Relaxed structures: Ge2SiC

In Ge2SiC, a fraction x of the Ge atoms was replaced by Sn. Every composition used one cell of 12 atoms with 6 of these sites, and the atoms and the lattice relaxed.

Ge2SiC (P3m1), relaxed in PBEsol (our DFT code):
{"group": "P3m1", "cell": {"a": 3.531, "c": 6.046}, "sites": [["C", "1b", "1/3", "2/3", 0.4341], ["Ge", "1b", "1/3", "2/3", 0.1029], ["Ge", "1c", "2/3", "1/3", 0.5325], ["Si", "1c", "2/3", "1/3", 0.9305]]}

Ge2SiC (P3m1), relaxed in optPBE-vdW (VASP):
{"group": "P3m1", "cell": {"a": 3.61, "c": 6.081}, "sites": [["C", "1c", "2/3", "1/3", 0.5671], ["Ge", "1b", "1/3", "2/3", 0.4658], ["Ge", "1c", "2/3", "1/3", 0.9018], ["Si", "1b", "1/3", "2/3", 0.0653]]}

Ge2SiC (P3m1), relaxed in HSE06 (our DFT code):
{"group": "P3m1", "cell": {"a": 3.553, "c": 6.008}, "sites": [["C", "1c", "2/3", "1/3", 0.4335], ["Ge", "1b", "1/3", "2/3", 0.5333], ["Ge", "1c", "2/3", "1/3", 0.0992], ["Si", "1b", "1/3", "2/3", 0.9339]]}

Sn2Ge4Si3C3 (Cm), relaxed in PBEsol (our DFT code):
{"group": "Cm", "cell": {"a": 6.306, "b": 10.912, "c": 6.194, "beta": 90.04}, "sites": [["C", "2a", 0.0266, 0, 0.5499], ["C", "4b", 0.4891, 0.1793, 0.572], ["Ge", "4b", 0.1696, 0.1683, 0.4697], ["Ge", "4b", 0.4937, 0.1719, 0.895], ["Si", "2a", 0.1407, 0.5, 0.0467], ["Si", "4b", 0.1774, 0.1792, 0.0804], ["Sn", "2a", 0.0077, 0, 0.9058], ["Sn", "2a", 0.1655, 0.5, 0.4635]]}

Sn2Ge4Si3C3 (Cm), relaxed in optPBE-vdW (VASP):
{"group": "Cm", "cell": {"a": 6.443, "b": 11.155, "c": 6.247, "beta": 90.01}, "sites": [["C", "2a", 0.027, 0, 0.5504], ["C", "4b", 0.4893, 0.1793, 0.5735], ["Ge", "4b", 0.17, 0.1684, 0.4684], ["Ge", "4b", 0.4937, 0.1714, 0.8994], ["Si", "2a", 0.1419, 0.5, 0.0431], ["Si", "4b", 0.1761, 0.1785, 0.0767], ["Sn", "2a", 0.0071, 0, 0.9081], ["Sn", "2a", 0.1654, 0.5, 0.4621]]}

Sn2Ge4Si3C3 (Cm), relaxed in HSE06 (our DFT code):
{"group": "Cm", "cell": {"a": 6.335, "b": 10.969, "c": 6.168, "beta": 90.02}, "sites": [["C", "2a", 0.1408, 0.5, 0.4496], ["C", "4b", 0.1768, 0.1787, 0.4272], ["Ge", "4b", 0.1729, 0.1714, 0.1016], ["Ge", "4b", 0.4968, 0.1683, 0.5309], ["Si", "2a", 0.0247, 0, 0.9556], ["Si", "4b", 0.4906, 0.1784, 0.9227], ["Sn", "2a", 0.0011, 0, 0.5373], ["Sn", "2a", 0.1595, 0.5, 0.0926]]}

Sn4Ge2Si3C3 (Cm), relaxed in PBEsol (our DFT code):
{"group": "Cm", "cell": {"a": 6.496, "b": 11.251, "c": 6.364, "beta": 90.02}, "sites": [["C", "2a", 0.3107, 0, 0.4221], ["C", "4b", 0.3469, 0.3452, 0.4436], ["Ge", "2a", 0.0048, 0, 0.5276], ["Ge", "2a", 0.3211, 0, 0.1079], ["Si", "2a", 0.0225, 0, 0.9084], ["Si", "4b", 0.4864, 0.155, 0.9418], ["Sn", "4b", 0.3373, 0.3383, 0.097], ["Sn", "4b", 0.4999, 0.1652, 0.5347]]}

Sn4Ge2Si3C3 (Cm), relaxed in optPBE-vdW (VASP):
{"group": "Cm", "cell": {"a": 6.635, "b": 11.491, "c": 6.429, "beta": 90.01}, "sites": [["C", "2a", 0.3101, 0, 0.42], ["C", "4b", 0.3473, 0.3455, 0.4429], ["Ge", "2a", 0.0052, 0, 0.5287], ["Ge", "2a", 0.3216, 0, 0.1033], ["Si", "2a", 0.0209, 0, 0.9113], ["Si", "4b", 0.4871, 0.1557, 0.9449], ["Sn", "4b", 0.337, 0.3381, 0.0948], ["Sn", "4b", 0.4997, 0.1651, 0.5358]]}

Sn4Ge2Si3C3 (Cm), relaxed in HSE06 (our DFT code):
{"group": "Cm", "cell": {"a": 6.521, "b": 11.296, "c": 6.34, "beta": 90.0}, "sites": [["C", "2a", 0.0219, 0, 0.5793], ["C", "4b", 0.4867, 0.1552, 0.557], ["Ge", "2a", 0.0115, 0, 0.8961], ["Ge", "2a", 0.3284, 0, 0.4715], ["Si", "2a", 0.3126, 0, 0.0887], ["Si", "4b", 0.3462, 0.3442, 0.0559], ["Sn", "4b", 0.3335, 0.3348, 0.4645], ["Sn", "4b", 0.4964, 0.162, 0.9047]]}

Sn5GeSi3C3 (P31m), relaxed in PBEsol (our DFT code):
{"group": "P31m", "cell": {"a": 6.559, "c": 6.521}, "sites": [["C", "3c", 0, 0.6912, 0.5586], ["Ge", "1a", 0, 0, 0.472], ["Si", "1a", 0, 0, 0.1001], ["Si", "2b", "1/3", "2/3", 0.0669], ["Sn", "2b", "1/3", "2/3", 0.4652], ["Sn", "3c", 0, 0.6778, 0.896]]}

Sn5GeSi3C3 (P31m), relaxed in optPBE-vdW (VASP):
{"group": "P31m", "cell": {"a": 6.723, "c": 6.568}, "sites": [["C", "3c", 0, 0.3079, 0.5596], ["Ge", "1a", 0, 0, 0.4707], ["Si", "1a", 0, 0, 0.0965], ["Si", "2b", "1/3", "2/3", 0.0625], ["Sn", "2b", "1/3", "2/3", 0.464], ["Sn", "3c", 0, 0.3227, 0.9004]]}

Sn5GeSi3C3 (P31m), relaxed in HSE06 (our DFT code):
{"group": "P31m", "cell": {"a": 6.613, "c": 6.463}, "sites": [["C", "3c", 0, 0.6904, 0.4404], ["Ge", "1a", 0, 0, 0.5295], ["Si", "1a", 0, 0, 0.9042], ["Si", "2b", "1/3", "2/3", 0.9373], ["Sn", "2b", "1/3", "2/3", 0.5361], ["Sn", "3c", 0, 0.677, 0.0994]]}

Sn2SiC (P3m1), relaxed in r2SCAN (our DFT code):
{"group": "P3m1", "cell": {"a": 3.89, "c": 6.545}, "sites": [["C", "1b", "1/3", "2/3", 0.4363], ["Si", "1c", "2/3", "1/3", 0.9321], ["Sn", "1b", "1/3", "2/3", 0.0978], ["Sn", "1c", "2/3", "1/3", 0.5338]]}

Sn2SiC (P3m1), relaxed in PBEsol (our DFT code):
{"group": "P3m1", "cell": {"a": 3.861, "c": 6.549}, "sites": [["C", "1c", "2/3", "1/3", 0.5628], ["Si", "1b", "1/3", "2/3", 0.0702], ["Sn", "1b", "1/3", "2/3", 0.4675], ["Sn", "1c", "2/3", "1/3", 0.8995]]}

Sn2SiC (P3m1), relaxed in optPBE-vdW (VASP):
{"group": "P3m1", "cell": {"a": 3.941, "c": 6.627}, "sites": [["C", "1c", "2/3", "1/3", 0.4361], ["Si", "1b", "1/3", "2/3", 0.9324], ["Sn", "1b", "1/3", "2/3", 0.5337], ["Sn", "1c", "2/3", "1/3", 0.0978]]}

Sn2SiC (P3m1), relaxed in HSE06 (our DFT code):
{"group": "P3m1", "cell": {"a": 3.874, "c": 6.526}, "sites": [["C", "1c", "2/3", "1/3", 0.4363], ["Si", "1b", "1/3", "2/3", 0.9321], ["Sn", "1b", "1/3", "2/3", 0.5336], ["Sn", "1c", "2/3", "1/3", 0.098]]}
